Relaxed structures: PbCdSeTe

One point defect at a time was put into PbCdSeTe: Pb-on-Se antisite (next to 1 Cd and 2 Pb); Te-on-Cd antisite (site 2 of 3); Te interstitial. The perfect cell has 36 atoms. Its lattice was held, and the atoms relaxed.

PbCdSeTe (P1), relaxed in rVV10:
36
Lattice="3.5008 -4.4772 -9.2712 -6.4268 2.2386 -9.1717 9.9276 6.7158 -0.0995" pbc="T T T"
Te 3.463 -0.004 -15.576
Pb 1.429 2.234 -15.127
Cd 6.35 4.475 -14.972
Pb 9.054 2.241 -12.838
Pb -0.873 0.002 -12.739
Se 7.258 4.478 -12.489
Pb 2.617 0.008 -12.437
Se -2.67 2.24 -12.389
Pb 2.617 4.485 -12.437
Te 4.326 -2.23 -11.361
Te 4.326 2.247 -11.361
Te 4.326 6.724 -11.361
Se 10.201 2.242 -10.139
Se 0.273 0.004 -10.04
Se 0.273 4.481 -10.04
Cd 1.777 -2.235 -9.57
Cd 1.777 2.242 -9.57
Cd 1.777 6.72 -9.57
Te 7.216 -0.007 -8.851
Te 7.216 4.47 -8.851
Te -2.712 2.231 -8.751
Cd 5.517 -2.246 -8.606
Cd 5.517 2.232 -8.606
Cd 5.517 6.709 -8.606
Se 3.232 -2.241 -7.201
Se 3.232 2.236 -7.201
Se 3.232 6.713 -7.201
Te 9.89 2.235 -6.405
Te -0.038 -0.004 -6.305
Pb 7.856 4.473 -5.955
Pb -2.072 2.234 -5.856
Cd 2.849 -0.002 -5.701
Cd 2.849 4.475 -5.701
Pb 5.554 2.241 -3.567
Pb -0.884 0.008 -3.166
Se 3.757 4.478 -3.217

A neutral Pb-on-Se antisite (next to 1 Cd and 2 Pb) in PbCdSeTe (P1), 36-atom cell, relaxed in rVV10:
36
Lattice="3.5008 -4.4772 -9.2712 -6.4268 2.2386 -9.1717 9.9276 6.7158 -0.0995" pbc="T T T"
Te 3.494 -0.009 -15.287
Cd 6.377 4.446 -15.086
Pb 1.388 2.192 -14.961
Pb 9.185 2.301 -12.902
Pb -0.684 -0.033 -12.826
Se -2.481 2.174 -12.57
Se 7.401 4.53 -12.631
Pb 2.652 4.267 -12.337
Pb 2.791 0.002 -12.226
Pb 7.116 -0.002 -12.091
Te 4.805 2.185 -11.684
Te 4.168 6.784 -11.505
Se 10.065 2.175 -10.113
Se 0.028 -0.03 -9.993
Se 0.216 4.509 -9.952
Cd 1.772 6.742 -9.611
Cd 1.22 -2.271 -9.165
Cd 1.277 2.19 -9.203
Te -2.723 2.259 -8.851
Cd 5.429 -2.253 -8.82
Cd 5.452 2.212 -8.823
Te 7.165 4.466 -8.818
Cd 5.49 6.743 -8.808
Te 7.188 -0.028 -8.672
Se 3.205 2.229 -7.367
Se 3.188 -2.253 -7.33
Se 3.243 6.732 -7.324
Te 9.847 2.236 -6.234
Te -0.064 0.013 -6.12
Cd 2.927 0.019 -5.851
Pb -2.15 2.284 -5.941
Pb 7.773 4.48 -5.9
Cd 3.11 4.486 -5.725
Pb 5.719 2.189 -3.543
Pb -0.882 0.312 -3.086
Te 1.322 2.311 -2.406

A neutral Te-on-Cd antisite (site 2 of 3) in PbCdSeTe (P1), 36-atom cell, relaxed in rVV10:
36
Lattice="3.5008 -4.4772 -9.2712 -6.4268 2.2386 -9.1717 9.9276 6.7158 -0.0995" pbc="T T T"
Te 3.446 0.024 -15.476
Cd 6.463 4.409 -15.074
Pb 1.371 2.251 -15.028
Pb 9.123 2.129 -12.93
Pb -0.813 -0.008 -12.704
Se 7.39 4.359 -12.588
Se -2.51 2.364 -12.52
Pb 2.614 -0.01 -12.422
Pb 2.745 4.82 -12.257
Te 5.007 6.738 -11.859
Te 4.222 -2.319 -11.314
Te 4.201 2.325 -11.326
Se 0.197 0 -9.96
Se 9.848 2.288 -10.045
Se -0.107 4.414 -9.95
Cd 1.694 -2.274 -9.611
Cd 1.69 2.274 -9.617
Te 1.279 6.704 -9.254
Te 7.303 4.427 -8.957
Cd 5.582 6.704 -9.041
Te -2.656 2.273 -8.759
Te 7.12 0.004 -8.747
Cd 5.475 -2.278 -8.602
Cd 5.48 2.291 -8.634
Se 3.174 2.288 -7.256
Se 3.16 -2.266 -7.235
Se 3.636 6.664 -7.169
Te -0.061 0.013 -6.056
Te 9.883 2.213 -6.132
Pb 7.794 4.479 -6.047
Cd 2.93 0.02 -5.802
Pb -2.125 2.233 -5.845
Cd 2.874 4.5 -5.713
Pb 5.648 2.367 -3.63
Se 3.717 4.479 -3.205
Pb 9.16 6.407 -3.095

A neutral Te interstitial in PbCdSeTe (P1), 36-atom cell, relaxed in rVV10:
37
Lattice="3.5008 -4.4772 -9.2712 -6.4268 2.2386 -9.1717 9.9276 6.7158 -0.0995" pbc="T T T"
Te 3.461 -0.039 -15.413
Cd 6.45 4.461 -15.147
Pb 1.476 2.234 -14.806
Pb -0.728 -0.082 -12.97
Se 7.424 4.433 -12.683
Se -2.413 2.255 -12.533
Pb 2.736 0.125 -12.224
Pb 2.823 4.729 -12.041
Te 4.682 2.349 -11.669
Te 4.998 6.762 -11.735
Te 4.5 -2.232 -11.453
Se 10.408 2.572 -10.778
Se 0.188 -0.259 -10.223
Se -0.199 3.961 -10.112
Cd 1.974 -2.203 -9.609
Te 1.814 5.422 -9.155
Cd 9.858 0.822 -8.925
Cd 1.053 1.86 -8.898
Cd 5.379 2.354 -8.892
Te 7.368 4.34 -8.948
Cd 5.556 6.531 -8.933
Cd 5.613 -2.437 -8.761
Te -2.663 2.071 -8.551
Te 7.069 0.016 -8.535
Se 3.353 -2.24 -7.289
Se 3.225 2.201 -7.289
Se 3.849 6.592 -6.849
Te 0.09 0.009 -6.453
Te 9.983 2.157 -6.302
Pb 7.953 4.473 -6.067
Cd 2.921 -0.023 -5.744
Pb -1.981 2.122 -5.65
Cd 2.834 4.355 -5.629
Pb 5.547 6.663 -4.179
Pb 5.774 2.231 -3.785
Se 3.979 4.41 -3.22
Pb -0.645 -0.168 -3.115
